Relaxed structures: TaAl2

In TaAl2, every Ta atom was replaced by Nb or W. Each began in the structure of TaAl2, and the atoms and the lattice relaxed within its symmetry.

TaAl2 (Fm-3m), unstable to distortion according to a learned potential, relaxed in r2SCAN (VASP):
{"group": "Fm-3m", "cell": {"a": 6.234}, "sites": [["Al", "8c", 0.25, 0.25, 0.25], ["Ta", "4a", 0, 0, 0]]}

TaAl2 (Fm-3m), unstable to distortion according to a learned potential, relaxed in revPBE (GPAW):
{"group": "Fm-3m", "cell": {"a": 6.304}, "sites": [["Al", "8c", 0.25, 0.25, 0.25], ["Ta", "4a", 0, 0, 0]]}

TaAl2 (Fm-3m), unstable to distortion according to a learned potential, relaxed in revTPSS (VASP):
{"group": "Fm-3m", "cell": {"a": 6.203}, "sites": [["Al", "8c", 0.25, 0.25, 0.25], ["Ta", "4a", 0, 0, 0]]}

NbAl2 (Fm-3m), unstable to distortion according to a learned potential, relaxed in r2SCAN (VASP):
{"group": "Fm-3m", "cell": {"a": 6.226}, "sites": [["Al", "8c", 0.25, 0.25, 0.25], ["Nb", "4a", 0, 0, 0]]}

NbAl2 (Fm-3m), unstable to distortion according to a learned potential, relaxed in revPBE (GPAW):
{"group": "Fm-3m", "cell": {"a": 6.283}, "sites": [["Al", "8c", 0.25, 0.25, 0.25], ["Nb", "4a", 0, 0, 0]]}

NbAl2 (Fm-3m), unstable to distortion according to a learned potential, relaxed in revTPSS (VASP):
{"group": "Fm-3m", "cell": {"a": 6.196}, "sites": [["Al", "8c", 0.25, 0.25, 0.25], ["Nb", "4a", 0, 0, 0]]}

WAl2 (Fm-3m), unstable to distortion according to a learned potential, relaxed in r2SCAN (VASP):
{"group": "Fm-3m", "cell": {"a": 6.072}, "sites": [["Al", "8c", 0.25, 0.25, 0.25], ["W", "4a", 0, 0, 0]]}

WAl2 (Fm-3m), unstable to distortion according to a learned potential, relaxed in revPBE (GPAW):
{"group": "Fm-3m", "cell": {"a": 6.142}, "sites": [["Al", "8c", 0.25, 0.25, 0.25], ["W", "4a", 0, 0, 0]]}

WAl2 (Fm-3m), unstable to distortion according to a learned potential, relaxed in revTPSS (VASP):
{"group": "Fm-3m", "cell": {"a": 6.053}, "sites": [["Al", "8c", 0.25, 0.25, 0.25], ["W", "4a", 0, 0, 0]]}

WAl2 (Fm-3m), held on the lattice of TaAl2, relaxed in r2SCAN (VASP):
{"group": "Fm-3m", "cell": {"a": 6.234}, "sites": [["Al", "8c", 0.25, 0.25, 0.25], ["W", "4a", 0, 0, 0]]}

WAl2 (Fm-3m), held on the lattice of TaAl2, relaxed in revPBE (GPAW):
{"group": "Fm-3m", "cell": {"a": 6.304}, "sites": [["Al", "8c", 0.25, 0.25, 0.25], ["W", "4a", 0, 0, 0]]}

WAl2 (Fm-3m), held on the lattice of TaAl2, relaxed in revTPSS (VASP):
{"group": "Fm-3m", "cell": {"a": 6.203}, "sites": [["Al", "8c", 0.25, 0.25, 0.25], ["W", "4a", 0, 0, 0]]}
